Computed properties of MgSc6Ir5 (Immm)

The starting structure is a calculated one from the Alexandria database (agm006108754).

Structure relaxed by r2SCAN in our DFT code. Also run on that structure: the hybrid HSE06 (our DFT code). Relaxed separately: PBEsol (our DFT code) and the machine-learned potential SevenNet-0.

Computing times, on virtual CPUs of a shared AMD EPYC server
Method | k-points | One run
r2SCAN (our DFT code) | 7×7×7 | 1.9 min on 1 CPU
r2SCAN (VASP) | 7×7×7 | not given
PBEsol (our DFT code) | 7×7×7 | 72 s on 1 CPU
r2SCAN+SOC (our DFT code) | 7×7×7 | 2.1 min on 4 CPUs
HSE06 (our DFT code) | 7×7×7 | 89 s on 16 CPUs
SevenNet-0 | n/a | under 1 s on 1 CPU
One run is the wall time to compute the 12-atom cell from scratch, at fixed geometry with those k-points, plus any analysis of its bands, orbitals and charges, which differs between methods.

HSE06 tends to make a metal's bands too wide and its moments too large, so a GGA is often nearer to measurement. The density of states is a broadened average over interpolated bands, and can be 20% or more from the value at the Fermi level itself.

The crystal is orthorhombic (Immm). Its primitive cell in fractional coordinates:
a, b, c = 4.605, 6.439, 7.984 Å; α, β, γ = 66.22°, 73.24°, 90°
Mg 0.5 0 0
Sc 0 0.7391 0
Sc 0 0.2609 0
Sc 0.6712 0.4264 0.6577
Sc 0.3288 0.5736 0.3423
Sc 0.6712 0.9159 0.6577
Sc 0.3288 0.0841 0.3423
Ir 0.5 0.5 0
Ir 0.8376 0.8376 0.3248
Ir 0.1624 0.1624 0.6752
Ir 0.1669 0.6669 0.6662
Ir 0.8331 0.3331 0.3338

At 0 K, PBEsol finds no imaginary vibration at the zone centre.

Property | r2SCAN | HSE06 | PBEsol | SevenNet-0
Formation energy (eV/atom) | −0.979 | n/a | −0.863 | −0.945
Volume per atom (Å³) | 17.13 | n/a | 16.76 | 17.55
Bulk modulus (GPa) | n/a | n/a | 153 | 138
Density of states within 0.4 eV of E_F (states/eV per atom) | 0.34 | 0.28 | 0.37 | n/a
Shear modulus (GPa) | n/a | n/a | 69 | 28
Debye temperature from elasticity (K) | n/a | n/a | 336 | 218
Highest phonon at Γ (cm⁻¹) | n/a | n/a | 360 | 262

It has no band gap in r2SCAN. It has none in HSE06 either.